Relaxed structures: Zn2SnSiN4

In Zn2SnSiN4, one Sn atom in 5 was replaced by Fe or Bi. All runs used one cell of 40 atoms, in which the atoms and the lattice relaxed.

Zn2SnSiN4 (I-4), relaxed in r2SCANh:
{"group": "I-4", "cell": {"a": 4.581, "c": 8.909}, "sites": [["N", "8g", 0.2202, 0.277, 0.1372], ["Si", "2c", 0, 0.5, 0.25], ["Sn", "2b", 0, 0, 0.5], ["Zn", "2a", 0, 0, 0], ["Zn", "2d", 0, 0.5, 0.75]]}

Zn2SnSiN4 (I-4), relaxed in HSE06:
{"group": "I-4", "cell": {"a": 4.595, "c": 8.917}, "sites": [["N", "8g", 0.2206, 0.2783, 0.137], ["Si", "2c", 0, 0.5, 0.25], ["Sn", "2b", 0, 0, 0.5], ["Zn", "2a", 0, 0, 0], ["Zn", "2d", 0, 0.5, 0.75]]}

Fe substituting for Sn in Zn2SnSiN4 (I-4), 1 in 5, spin-polarized, relaxed in r2SCAN:
{"group": "I-4", "cell": {"a": 10.188, "c": 8.92}, "sites": [["Fe", "2b", 0, 0, 0.5], ["N", "8g", 0.0337, 0.8459, 0.1373], ["N", "8g", 0.0491, 0.3669, 0.8616], ["N", "8g", 0.0536, 0.3331, 0.3636], ["N", "8g", 0.0646, 0.8647, 0.6308], ["N", "8g", 0.232, 0.2437, 0.1394], ["Si", "2d", 0, 0.5, 0.75], ["Si", "8g", 0.0978, 0.1984, 0.2522], ["Sn", "8g", 0.0984, 0.6997, 0.999], ["Zn", "2a", 0, 0, 0], ["Zn", "2c", 0, 0.5, 0.25], ["Zn", "8g", 0.0992, 0.197, 0.7456], ["Zn", "8g", 0.0994, 0.7056, 0.4998]]}

Fe substituting for Sn in Zn2SnSiN4 (I-4), 1 in 5, spin-polarized, relaxed in PBEsol:
{"group": "I-4", "cell": {"a": 10.154, "c": 8.925}, "sites": [["Fe", "2b", 0, 0, 0.5], ["N", "8g", 0.0344, 0.8469, 0.1373], ["N", "8g", 0.0506, 0.3662, 0.8615], ["N", "8g", 0.0527, 0.3337, 0.3637], ["N", "8g", 0.0634, 0.8657, 0.6296], ["N", "8g", 0.2324, 0.2443, 0.1394], ["Si", "2d", 0, 0.5, 0.75], ["Si", "8g", 0.0976, 0.1981, 0.2526], ["Sn", "8g", 0.0981, 0.6998, 0.9989], ["Zn", "2a", 0, 0, 0], ["Zn", "2c", 0, 0.5, 0.25], ["Zn", "8g", 0.0993, 0.197, 0.7453], ["Zn", "8g", 0.0994, 0.7063, 0.4998]]}

Fe substituting for Sn in Zn2SnSiN4 (I-4), 1 in 5, spin-polarized, relaxed in r2SCANh:
{"group": "I-4", "cell": {"a": 10.175, "c": 8.899}, "sites": [["Fe", "2b", 0, 0, 0.5], ["N", "8g", 0.0336, 0.8453, 0.1369], ["N", "8g", 0.0486, 0.367, 0.8619], ["N", "8g", 0.0541, 0.3331, 0.3636], ["N", "8g", 0.0648, 0.8643, 0.6315], ["N", "8g", 0.2322, 0.2434, 0.1391], ["Si", "2d", 0, 0.5, 0.75], ["Si", "8g", 0.0979, 0.1985, 0.252], ["Sn", "8g", 0.0985, 0.6997, 0.999], ["Zn", "2a", 0, 0, 0], ["Zn", "2c", 0, 0.5, 0.25], ["Zn", "8g", 0.0993, 0.1971, 0.7461], ["Zn", "8g", 0.0994, 0.7054, 0.4997]]}

Fe substituting for Sn in Zn2SnSiN4 (I-4), 1 in 5, spin-polarized, relaxed in HSE06:
{"group": "I-4", "cell": {"a": 10.208, "c": 8.912}, "sites": [["Fe", "2b", 0, 0, 0.5], ["N", "8g", 0.0334, 0.8446, 0.1365], ["N", "8g", 0.0479, 0.3671, 0.8621], ["N", "8g", 0.0547, 0.333, 0.3637], ["N", "8g", 0.0649, 0.8648, 0.6318], ["N", "8g", 0.2322, 0.243, 0.1389], ["Si", "2d", 0, 0.5, 0.75], ["Si", "8g", 0.0979, 0.1986, 0.2518], ["Sn", "8g", 0.0986, 0.6996, 0.9989], ["Zn", "2a", 0, 0, 0], ["Zn", "2c", 0, 0.5, 0.25], ["Zn", "8g", 0.0994, 0.7051, 0.4995], ["Zn", "8g", 0.0994, 0.1971, 0.7465]]}

Bi substituting for Sn in Zn2SnSiN4 (I-4), 1 in 5, spin-polarized, relaxed in r2SCAN:
{"group": "I-4", "cell": {"a": 10.295, "c": 9.001}, "sites": [["Bi", "2b", 0, 0, 0.5], ["N", "8g", 0.0314, 0.8444, 0.136], ["N", "8g", 0.0438, 0.3681, 0.8635], ["N", "8g", 0.0553, 0.3321, 0.3615], ["N", "8g", 0.07, 0.844, 0.6489], ["N", "8g", 0.2341, 0.2492, 0.1342], ["Si", "2d", 0, 0.5, 0.75], ["Si", "8g", 0.1022, 0.2026, 0.2457], ["Sn", "8g", 0.1013, 0.6996, 0.9999], ["Zn", "2a", 0, 0, 0], ["Zn", "2c", 0, 0.5, 0.25], ["Zn", "8g", 0.0983, 0.6982, 0.5014], ["Zn", "8g", 0.1009, 0.2007, 0.7533]]}

Bi substituting for Sn in Zn2SnSiN4 (I-4), 1 in 5, spin-polarized, relaxed in PBEsol:
{"group": "I-4", "cell": {"a": 10.267, "c": 9.006}, "sites": [["Bi", "2b", 0, 0, 0.5], ["N", "8g", 0.0321, 0.8455, 0.1361], ["N", "8g", 0.0449, 0.3675, 0.8635], ["N", "8g", 0.0542, 0.3328, 0.3616], ["N", "8g", 0.0694, 0.8435, 0.6483], ["N", "8g", 0.2347, 0.25, 0.1344], ["Si", "2d", 0, 0.5, 0.75], ["Si", "8g", 0.102, 0.2026, 0.2459], ["Sn", "8g", 0.1013, 0.6996, 0.9998], ["Zn", "2a", 0, 0, 0], ["Zn", "2c", 0, 0.5, 0.25], ["Zn", "8g", 0.0983, 0.6983, 0.5012], ["Zn", "8g", 0.101, 0.2006, 0.7533]]}

Bi substituting for Sn in Zn2SnSiN4 (I-4), 1 in 5, spin-polarized, relaxed in r2SCANh:
{"group": "I-4", "cell": {"a": 10.277, "c": 8.976}, "sites": [["Bi", "2b", 0, 0, 0.5], ["N", "8g", 0.0314, 0.8439, 0.1357], ["N", "8g", 0.0433, 0.3682, 0.8638], ["N", "8g", 0.0557, 0.3321, 0.3616], ["N", "8g", 0.0701, 0.844, 0.6493], ["N", "8g", 0.2342, 0.249, 0.1337], ["Si", "2d", 0, 0.5, 0.75], ["Si", "8g", 0.1023, 0.2025, 0.2456], ["Sn", "8g", 0.1014, 0.6996, 0.9999], ["Zn", "2a", 0, 0, 0], ["Zn", "2c", 0, 0.5, 0.25], ["Zn", "8g", 0.0982, 0.6982, 0.5016], ["Zn", "8g", 0.1009, 0.2006, 0.7533]]}

Bi substituting for Sn in Zn2SnSiN4 (I-4), 1 in 5, spin-polarized, relaxed in HSE06:
{"group": "I-4", "cell": {"a": 10.308, "c": 8.983}, "sites": [["Bi", "2b", 0, 0, 0.5], ["N", "8g", 0.0313, 0.8433, 0.1355], ["N", "8g", 0.0428, 0.3682, 0.8639], ["N", "8g", 0.0563, 0.332, 0.3618], ["N", "8g", 0.0701, 0.8449, 0.6489], ["N", "8g", 0.2341, 0.2483, 0.1335], ["Si", "2d", 0, 0.5, 0.75], ["Si", "8g", 0.1023, 0.2025, 0.2457], ["Sn", "8g", 0.1013, 0.6996, 0.9999], ["Zn", "2a", 0, 0, 0], ["Zn", "2c", 0, 0.5, 0.25], ["Zn", "8g", 0.0983, 0.6983, 0.5016], ["Zn", "8g", 0.1009, 0.2007, 0.7532]]}
